Relaxed structures: Ca4Au3Zn

In Ca4Au3Zn, a fraction x of the Au atoms was replaced by Pd. Every composition used one cell of 16 atoms with 6 of these sites, and the atoms and the lattice relaxed.

Ca4Au3Zn (Pmm2), relaxed in r2SCAN:
{"group": "Pmm2", "cell": {"a": 4.066, "b": 4.48, "c": 11.17}, "sites": [["Au", "1a", 0, 0, 0.7241], ["Au", "1b", 0, 0.5, 0.5611], ["Au", "1c", 0.5, 0, 0.2091], ["Ca", "1a", 0, 0, 0.999], ["Ca", "1b", 0, 0.5, 0.2883], ["Ca", "1c", 0.5, 0, 0.5012], ["Ca", "1d", 0.5, 0.5, 0.7795], ["Zn", "1d", 0.5, 0.5, 0.0762]]}

Ca4Au3Zn (Pmm2), relaxed in PBEsol:
{"group": "Pmm2", "cell": {"a": 4.006, "b": 4.457, "c": 11.056}, "sites": [["Au", "1a", 0, 0, 0.7232], ["Au", "1b", 0, 0.5, 0.5623], ["Au", "1c", 0.5, 0, 0.2091], ["Ca", "1a", 0, 0, 0.9985], ["Ca", "1b", 0, 0.5, 0.289], ["Ca", "1c", 0.5, 0, 0.5012], ["Ca", "1d", 0.5, 0.5, 0.7799], ["Zn", "1d", 0.5, 0.5, 0.0755]]}

Ca4Au3Zn (Pmm2), relaxed in r2SCAN+rVV10:
{"group": "Pmm2", "cell": {"a": 4.032, "b": 4.462, "c": 11.111}, "sites": [["Au", "1a", 0, 0, 0.2098], ["Au", "1c", 0.5, 0, 0.7238], ["Au", "1d", 0.5, 0.5, 0.5612], ["Ca", "1a", 0, 0, 0.5009], ["Ca", "1b", 0, 0.5, 0.7799], ["Ca", "1c", 0.5, 0, 0.9988], ["Ca", "1d", 0.5, 0.5, 0.2886], ["Zn", "1b", 0, 0.5, 0.0756]]}

Ca8PdAu5Zn2 (Fmm2), relaxed in PBEsol:
{"group": "Fmm2", "cell": {"a": 8.008, "b": 8.886, "c": 22.015}, "sites": [["Au", "4a", 0, 0, 0.1382], ["Au", "8c", 0, 0.247, 0.7176], ["Au", "8d", 0.2479, 0, 0.3958], ["Ca", "4a", 0, 0, 0.0008], ["Ca", "4a", 0, 0, 0.504], ["Ca", "8b", 0.25, 0.25, 0.1107], ["Ca", "8c", 0, 0.2489, 0.8547], ["Ca", "8d", 0.2491, 0, 0.2481], ["Pd", "4a", 0, 0, 0.6406], ["Zn", "8b", 0.25, 0.25, 0.462]]}

Ca8PdAu5Zn2 (Fmm2), relaxed in r2SCAN+rVV10:
{"group": "Fmm2", "cell": {"a": 8.063, "b": 8.891, "c": 22.128}, "sites": [["Au", "4a", 0, 0, 0.138], ["Au", "8c", 0, 0.2468, 0.7181], ["Au", "8d", 0.2481, 0, 0.3954], ["Ca", "4a", 0, 0, 0.0007], ["Ca", "4a", 0, 0, 0.5037], ["Ca", "8b", 0.25, 0.25, 0.1106], ["Ca", "8c", 0, 0.2489, 0.855], ["Ca", "8d", 0.2488, 0, 0.2484], ["Pd", "4a", 0, 0, 0.6404], ["Zn", "8b", 0.25, 0.25, 0.4619]]}

Ca8Pd3Au3Zn2 (Fmm2), relaxed in PBEsol:
{"group": "Fmm2", "cell": {"a": 8.067, "b": 8.775, "c": 21.754}, "sites": [["Au", "4a", 0, 0, 0.6456], ["Au", "8b", 0.25, 0.25, 0.4672], ["Ca", "4a", 0, 0, 0.4971], ["Ca", "4a", 0, 0, 0.9984], ["Ca", "8b", 0.25, 0.25, 0.1054], ["Ca", "8c", 0, 0.2499, 0.3606], ["Ca", "8d", 0.2496, 0, 0.2523], ["Pd", "4a", 0, 0, 0.1487], ["Pd", "8d", 0.2494, 0, 0.8895], ["Zn", "8c", 0, 0.2461, 0.2109]]}

Ca8Pd3Au3Zn2 (Fmm2), relaxed in r2SCAN+rVV10:
{"group": "Fmm2", "cell": {"a": 8.128, "b": 8.787, "c": 21.85}, "sites": [["Au", "4a", 0, 0, 0.6454], ["Au", "8b", 0.25, 0.25, 0.4675], ["Ca", "4a", 0, 0, 0.4974], ["Ca", "4a", 0, 0, 0.9986], ["Ca", "8b", 0.25, 0.25, 0.1056], ["Ca", "8c", 0, 0.2497, 0.3605], ["Ca", "8d", 0.2499, 0, 0.2521], ["Pd", "4a", 0, 0, 0.1485], ["Pd", "8d", 0.2491, 0, 0.8895], ["Zn", "8c", 0, 0.2459, 0.2106]]}

Ca8Pd5AuZn2 (Fmm2), relaxed in PBEsol:
{"group": "Fmm2", "cell": {"a": 8.0, "b": 8.743, "c": 21.572}, "sites": [["Au", "4a", 0, 0, 0.9677], ["Ca", "4a", 0, 0, 0.1059], ["Ca", "4a", 0, 0, 0.6036], ["Ca", "8b", 0.25, 0.25, 0.498], ["Ca", "8c", 0, 0.2487, 0.7511], ["Ca", "8d", 0.2472, 0, 0.3614], ["Pd", "4a", 0, 0, 0.4671], ["Pd", "8b", 0.25, 0.25, 0.1482], ["Pd", "8c", 0, 0.2493, 0.39], ["Zn", "8d", 0.2496, 0, 0.2098]]}

Ca8Pd5AuZn2 (Fmm2), relaxed in r2SCAN+rVV10:
{"group": "Fmm2", "cell": {"a": 8.081, "b": 8.733, "c": 21.692}, "sites": [["Au", "4a", 0, 0, 0.968], ["Ca", "4a", 0, 0, 0.106], ["Ca", "4a", 0, 0, 0.6039], ["Ca", "8b", 0.25, 0.25, 0.4982], ["Ca", "8c", 0, 0.2487, 0.7511], ["Ca", "8d", 0.2474, 0, 0.3612], ["Pd", "4a", 0, 0, 0.4675], ["Pd", "8b", 0.25, 0.25, 0.148], ["Pd", "8c", 0, 0.2491, 0.3899], ["Zn", "8d", 0.2493, 0, 0.2096]]}

Ca4Pd3Zn (Pmm2), relaxed in r2SCAN:
{"group": "Pmm2", "cell": {"a": 4.092, "b": 4.316, "c": 10.913}, "sites": [["Ca", "1a", 0, 0, 0.9964], ["Ca", "1b", 0, 0.5, 0.2931], ["Ca", "1c", 0.5, 0, 0.5053], ["Ca", "1d", 0.5, 0.5, 0.7738], ["Pd", "1a", 0, 0, 0.7198], ["Pd", "1b", 0, 0.5, 0.5644], ["Pd", "1c", 0.5, 0, 0.2043], ["Zn", "1d", 0.5, 0.5, 0.0815]]}

Ca4Pd3Zn (Pmm2), relaxed in PBEsol:
{"group": "Pmm2", "cell": {"a": 4.017, "b": 4.318, "c": 10.768}, "sites": [["Ca", "1a", 0, 0, 0.9963], ["Ca", "1b", 0, 0.5, 0.2935], ["Ca", "1c", 0.5, 0, 0.5051], ["Ca", "1d", 0.5, 0.5, 0.7739], ["Pd", "1a", 0, 0, 0.7196], ["Pd", "1b", 0, 0.5, 0.565], ["Pd", "1c", 0.5, 0, 0.2048], ["Zn", "1d", 0.5, 0.5, 0.0805]]}

Ca4Pd3Zn (Pmm2), relaxed in r2SCAN+rVV10:
{"group": "Pmm2", "cell": {"a": 4.06, "b": 4.302, "c": 10.854}, "sites": [["Ca", "1a", 0, 0, 0.9962], ["Ca", "1b", 0, 0.5, 0.2931], ["Ca", "1c", 0.5, 0, 0.5048], ["Ca", "1d", 0.5, 0.5, 0.7742], ["Pd", "1a", 0, 0, 0.7199], ["Pd", "1b", 0, 0.5, 0.5642], ["Pd", "1c", 0.5, 0, 0.2052], ["Zn", "1d", 0.5, 0.5, 0.0809]]}
